Relaxed structures: ZrCoGe

Films of ZrCoGe were cut with (001), (010) or (100) faces. Each has the bulk's composition, and bare surfaces. The in-plane lattice was held at the bulk's, and all atoms relaxed.

The (001) surface of ZrCoGe (Pnma), 10.7 Å film, relaxed in r2SCAN:
18
Lattice="6.5418 0 0 0 3.9245 0 0 0 22.9804" pbc="T T F"
Zr 3.191 2.943 6.779
Ge 1.286 0.981 7.131
Co 5.475 0.981 7.586
Co 0.999 2.943 8.403
Ge 5.126 2.943 8.731
Zr 3.241 0.981 9.263
Zr 6.535 0.981 10.096
Ge 1.838 2.943 10.744
Co 4.215 2.943 11.013
Co 2.327 0.981 11.968
Ge 4.703 0.981 12.237
Zr 0.007 2.943 12.884
Zr 3.301 2.943 13.718
Ge 1.416 0.981 14.249
Co 5.543 0.981 14.578
Co 1.067 2.943 15.395
Ge 5.256 2.943 15.85
Zr 3.351 0.981 16.201

The (001) surface of ZrCoGe (Pnma), 10.7 Å film, relaxed in PBEsol:
18
Lattice="6.4848 0 0 0 3.8977 0 0 0 22.9804" pbc="T T F"
Zr 3.209 2.923 6.799
Ge 1.267 0.974 7.141
Co 5.397 0.974 7.577
Co 0.995 2.923 8.413
Ge 5.089 2.923 8.762
Zr 3.2 0.974 9.263
Zr 6.469 0.974 10.121
Ge 1.821 2.923 10.735
Co 4.183 2.923 11.017
Co 2.302 0.974 11.963
Ge 4.663 0.974 12.245
Zr 0.016 2.923 12.859
Zr 3.284 2.923 13.717
Ge 1.395 0.974 14.218
Co 5.489 0.974 14.567
Co 1.088 2.923 15.403
Ge 5.218 2.923 15.839
Zr 3.276 0.974 16.181

The (001) surface of ZrCoGe (Pnma), 10.7 Å film, relaxed in r2SCAN+rVV10:
18
Lattice="6.5212 0 0 0 3.9124 0 0 0 22.9804" pbc="T T F"
Zr 3.198 2.934 6.772
Ge 1.276 0.978 7.135
Co 5.441 0.978 7.577
Co 0.997 2.934 8.413
Ge 5.111 2.934 8.739
Zr 3.224 0.978 9.264
Zr 6.512 0.978 10.103
Ge 1.833 2.934 10.745
Co 4.203 2.934 11.013
Co 2.318 0.978 11.967
Ge 4.688 0.978 12.236
Zr 0.01 2.934 12.878
Zr 3.297 2.934 13.717
Ge 1.41 0.978 14.241
Co 5.525 0.978 14.567
Co 1.08 2.934 15.404
Ge 5.245 2.934 15.846
Zr 3.323 0.978 16.208

The (010) surface of ZrCoGe (Pnma), 7.8 Å film, relaxed in r2SCAN:
24
Lattice="7.172 0 0 0 6.5418 0 0 0 18.8459" pbc="T T F"
Ge 2.994 1.34 6.263
Ge 0.592 4.611 6.263
Zr 5.614 0.034 6.538
Zr 5.144 3.305 6.538
Co 0.504 2.16 6.711
Co 3.082 5.431 6.711
Zr 1.423 0.039 8.232
Zr 2.163 3.309 8.232
Co 4.097 0.885 8.43
Co 6.661 4.156 8.43
Ge 6.347 1.785 8.564
Ge 4.411 5.056 8.564
Ge 2.761 1.486 10.282
Ge 0.825 4.756 10.282
Co 0.511 2.386 10.416
Co 3.075 5.657 10.416
Zr 5.009 3.232 10.614
Zr 5.749 6.503 10.614
Co 4.09 1.111 12.135
Co 6.668 4.382 12.135
Zr 2.028 3.237 12.308
Zr 1.558 6.508 12.308
Ge 6.58 1.93 12.583
Ge 4.178 5.201 12.583

The (010) surface of ZrCoGe (Pnma), 7.8 Å film, relaxed in PBEsol:
24
Lattice="7.1374 0 0 0 6.4848 0 0 0 18.8459" pbc="T T F"
Ge 2.958 1.335 6.281
Ge 0.611 4.577 6.281
Zr 5.588 0.029 6.563
Zr 5.118 3.271 6.563
Co 0.525 2.145 6.723
Co 3.044 5.387 6.723
Zr 1.397 0.041 8.257
Zr 2.171 3.284 8.257
Co 4.069 0.895 8.43
Co 6.637 4.137 8.43
Ge 6.314 1.773 8.564
Ge 4.392 5.016 8.564
Ge 2.745 1.469 10.281
Ge 0.823 4.711 10.281
Co 0.5 2.347 10.415
Co 3.069 5.59 10.415
Zr 4.966 3.201 10.589
Zr 5.74 6.444 10.589
Co 4.094 1.097 12.123
Co 6.613 4.34 12.123
Zr 2.02 3.214 12.283
Zr 1.549 6.456 12.283
Ge 6.527 1.907 12.565
Ge 4.179 5.15 12.565

The (010) surface of ZrCoGe (Pnma), 7.8 Å film, relaxed in r2SCAN+rVV10:
24
Lattice="7.1544 0 0 0 6.5212 0 0 0 18.8459" pbc="T T F"
Ge 2.98 1.332 6.265
Ge 0.597 4.593 6.265
Zr 5.608 0.037 6.538
Zr 5.124 3.298 6.538
Co 0.503 2.144 6.713
Co 3.074 5.404 6.713
Zr 1.417 0.036 8.24
Zr 2.161 3.296 8.24
Co 4.086 0.889 8.43
Co 6.646 4.15 8.43
Ge 6.331 1.784 8.564
Ge 4.401 5.045 8.564
Ge 2.754 1.476 10.282
Ge 0.823 4.737 10.282
Co 0.508 2.372 10.416
Co 3.069 5.632 10.416
Zr 4.994 3.225 10.606
Zr 5.738 6.485 10.606
Co 4.08 1.117 12.133
Co 6.651 4.377 12.133
Zr 2.031 3.223 12.307
Zr 1.546 6.484 12.307
Ge 6.557 1.928 12.581
Ge 4.174 5.189 12.581

The (100) surface of ZrCoGe (Pnma), 13.0 Å film, relaxed in r2SCAN:
24
Lattice="3.9245 0 0 0 7.172 0 0 0 25.6369" pbc="T T F"
Ge 2.943 6.668 6.451
Co 0.981 0.35 7.267
Zr 0.981 5.044 7.805
Zr 2.943 2.003 7.89
Co 2.943 6.7 8.927
Ge 0.981 0.777 9.495
Ge 2.943 4.299 9.612
Co 0.981 3.09 10.274
Zr 0.981 5.685 11.119
Zr 2.943 1.478 11.257
Co 2.943 4.08 12.083
Ge 0.981 2.859 12.672
Ge 2.943 6.445 12.965
Co 0.981 0.494 13.554
Zr 0.981 5.064 14.38
Zr 2.943 2.099 14.518
Co 2.943 6.676 15.363
Ge 0.981 0.713 16.025
Ge 2.943 4.363 16.142
Co 0.981 3.114 16.71
Zr 0.981 5.589 17.747
Zr 2.943 1.458 17.832
Co 2.943 3.936 18.37
Ge 0.981 3.082 19.186

The (100) surface of ZrCoGe (Pnma), 13.0 Å film, relaxed in PBEsol:
24
Lattice="3.8977 0 0 0 7.1374 0 0 0 25.6369" pbc="T T F"
Ge 2.923 6.631 6.483
Co 0.974 0.357 7.3
Zr 2.923 2.015 7.942
Zr 0.974 5.02 7.858
Co 2.923 6.657 8.951
Ge 0.974 0.773 9.527
Ge 2.923 4.291 9.655
Co 0.974 3.075 10.268
Zr 0.974 5.672 11.14
Zr 2.923 1.444 11.275
Co 2.923 4.057 12.097
Ge 0.974 2.831 12.662
Ge 2.923 6.4 12.975
Co 0.974 0.488 13.54
Zr 0.974 5.013 14.362
Zr 2.923 2.103 14.497
Co 2.923 6.644 15.369
Ge 0.974 0.722 15.982
Ge 2.923 4.342 16.11
Co 0.974 3.089 16.686
Zr 0.974 5.584 17.695
Zr 2.923 1.452 17.779
Co 2.923 3.925 18.337
Ge 0.974 3.062 19.154

The (100) surface of ZrCoGe (Pnma), 13.0 Å film, relaxed in r2SCAN+rVV10:
24
Lattice="3.9124 0 0 0 7.1544 0 0 0 25.6369" pbc="T T F"
Ge 2.934 6.646 6.469
Co 0.978 0.349 7.282
Zr 0.978 5.019 7.815
Zr 2.934 2.006 7.899
Co 2.934 6.683 8.944
Ge 0.978 0.78 9.504
Ge 2.934 4.291 9.624
Co 0.978 3.084 10.281
Zr 0.978 5.676 11.122
Zr 2.934 1.472 11.263
Co 2.934 4.071 12.09
Ge 0.978 2.85 12.672
Ge 2.934 6.427 12.965
Co 0.978 0.493 13.547
Zr 0.978 5.049 14.374
Zr 2.934 2.099 14.515
Co 2.934 6.662 15.356
Ge 0.978 0.714 16.013
Ge 2.934 4.357 16.133
Co 0.978 3.106 16.693
Zr 0.978 5.583 17.738
Zr 2.934 1.442 17.822
Co 2.934 3.926 18.355
Ge 0.978 3.069 19.168
